Relaxed structures from a DFT study of N on P's site in GaP (F-43m)

They can include metastable forms and reference structures, such as a clean host or a free molecule. Learned potentials proposed many of the starting structures, and made any amorphous part.

A periodic cell (Ga27NP26, charge -2), relaxed in DD-RSH-CAM:
54
Lattice="-8.178 0 8.178 0 8.178 8.178 -8.178 8.178 0" pbc="T T T"
Ga -5.446 2.738 2.729
Ga -8.188 5.491 2.734
Ga -10.868 8.184 2.741
P -6.781 6.865 4.046
P -9.501 9.594 4.047
P -4.081 4.102 4.095
Ga -10.902 5.454 5.449
Ga -8.195 8.184 5.411
Ga -8.173 2.746 5.495
Ga -5.47 5.458 5.45
Ga -13.612 8.184 5.486
Ga -10.898 10.882 5.454
P -9.529 6.814 6.819
P -4.08 6.817 6.813
P -6.816 9.547 6.795
P -9.538 12.282 6.81
P -6.754 4.038 6.87
P -12.305 9.593 6.852
Ga -10.858 2.744 8.177
Ga -8.179 5.403 8.174
Ga -13.62 5.49 8.165
Ga -10.937 8.184 8.156
Ga -5.449 8.187 8.173
Ga -8.179 10.914 8.173
Ga -10.893 13.635 8.203
Ga -16.154 8.347 8.386
Ga -13.798 10.66 8.371
P -6.813 6.804 9.538
N -14.987 9.506 9.543
P -9.556 9.547 9.538
P -4.071 9.548 9.541
P -12.318 12.221 9.483
P -6.813 12.289 9.54
P -9.499 15.046 9.511
P -9.487 4.04 9.596
P -12.304 6.864 9.567
Ga -13.818 8.348 10.704
Ga -16.17 10.661 10.722
Ga -10.905 5.459 10.882
Ga -8.178 8.185 10.903
Ga -10.946 10.925 10.899
Ga -13.629 13.582 10.903
P -12.308 9.511 12.222
P -15.049 12.216 12.211
P -9.541 6.819 12.272
P -6.812 9.548 12.282
P -9.535 12.261 12.263
P -12.274 14.991 12.258
Ga -10.901 8.204 13.631
Ga -13.632 10.923 13.584
Ga -16.326 13.637 13.633
P -9.491 9.511 15.037
P -12.268 12.262 14.994
P -15.022 15.048 15.035

A periodic cell (Ga27NP26, charge +2), relaxed in DD-RSH-CAM:
54
Lattice="-8.178 0 8.178 0 8.178 8.178 -8.178 8.178 0" pbc="T T T"
Ga -10.903 8.165 2.763
Ga -2.885 5.616 2.967
Ga -5.26 7.989 2.999
Ga -8.136 10.865 3.058
P -4.044 3.978 4.077
P -6.887 6.812 4.095
P -9.577 9.467 4.234
Ga -5.385 5.469 5.383
Ga -2.736 8.12 5.392
Ga -10.902 5.46 5.455
Ga -13.632 8.189 5.476
Ga -8.179 8.138 5.585
Ga -10.927 10.879 5.609
Ga -5.41 10.905 5.589
Ga -8.147 13.657 5.601
P -6.803 4.11 6.625
P -4.085 6.815 6.795
P -9.563 6.752 6.906
P -6.796 9.521 6.882
P -12.4 9.558 6.946
P -9.551 12.283 6.89
Ga -8.078 5.383 8.127
Ga -8.191 0.316 8.217
Ga -5.772 2.735 8.219
Ga -2.753 5.48 8.213
Ga -10.906 8.217 8.192
Ga -5.429 8.152 8.215
Ga -8.18 10.895 8.205
Ga -5.499 13.623 8.182
N -7.492 2.036 9.095
P -8.782 3.313 9.169
P -12.273 6.806 9.533
P -6.804 6.765 9.549
P -4.041 9.529 9.547
P -12.385 12.236 9.493
P -9.512 15.116 9.501
P -9.553 9.547 9.557
P -6.828 12.272 9.55
Ga -10.944 10.948 10.83
Ga -5.463 10.873 10.848
Ga -8.225 13.666 10.826
Ga -8.15 8.181 10.853
Ga -13.612 13.624 10.938
P -6.797 9.519 12.235
P -9.592 12.316 12.187
P -9.437 6.773 12.267
P -12.265 9.613 12.281
P -12.276 14.999 12.3
P -14.913 12.296 12.411
Ga -8.207 10.928 13.475
P -9.565 9.531 14.805
P -12.195 12.294 15.079
P -15.003 15.133 15.118
Ga -10.842 10.803 16.3

A periodic cell (Ga27NP26, charge +1, net moment 1 μB), relaxed in DD-RSH-CAM:
54
Lattice="-8.178 0 8.178 0 8.178 8.178 -8.178 8.178 0" pbc="T T T"
Ga -8.193 5.498 2.706
Ga -10.893 8.162 2.767
Ga -2.914 5.643 2.909
Ga -8.055 10.782 3.017
P -4.042 4.006 4.072
P -6.815 6.829 4.085
P -9.551 9.462 4.227
Ga -5.394 5.468 5.39
Ga -2.744 8.123 5.394
Ga -10.892 5.447 5.466
Ga -13.631 8.189 5.484
Ga -8.154 8.104 5.559
Ga -10.916 10.889 5.58
Ga -5.379 10.878 5.556
Ga -8.154 13.655 5.574
P -6.782 4.095 6.667
P -4.08 6.803 6.809
P -9.552 6.755 6.903
P -6.795 9.52 6.869
P -12.381 9.567 6.935
P -9.539 12.278 6.885
Ga -8.081 5.384 8.136
Ga -10.914 8.2 8.194
Ga -5.431 8.152 8.213
Ga -8.17 10.891 8.212
Ga -10.917 13.65 8.221
Ga -5.477 13.637 8.185
Ga -8.164 0.311 8.266
Ga -5.761 2.706 8.265
N -7.528 2.073 9.121
P -8.829 3.359 9.2
P -12.305 6.844 9.535
P -12.364 12.224 9.512
P -9.494 15.095 9.524
P -6.8 6.767 9.559
P -9.559 9.546 9.559
P -4.048 9.527 9.558
P -6.825 12.286 9.553
Ga -13.692 8.238 10.893
Ga -8.16 8.178 10.864
Ga -10.954 10.918 10.879
Ga -5.461 10.887 10.859
Ga -13.608 13.614 10.944
P -6.798 9.522 12.242
P -9.576 12.296 12.207
P -9.465 6.773 12.257
P -12.282 9.541 12.263
P -12.269 14.994 12.308
P -14.913 12.274 12.403
Ga -8.202 10.917 13.526
P -9.562 9.503 14.841
P -12.205 12.28 15.072
P -15.013 15.121 15.114
Ga -10.848 10.804 16.305
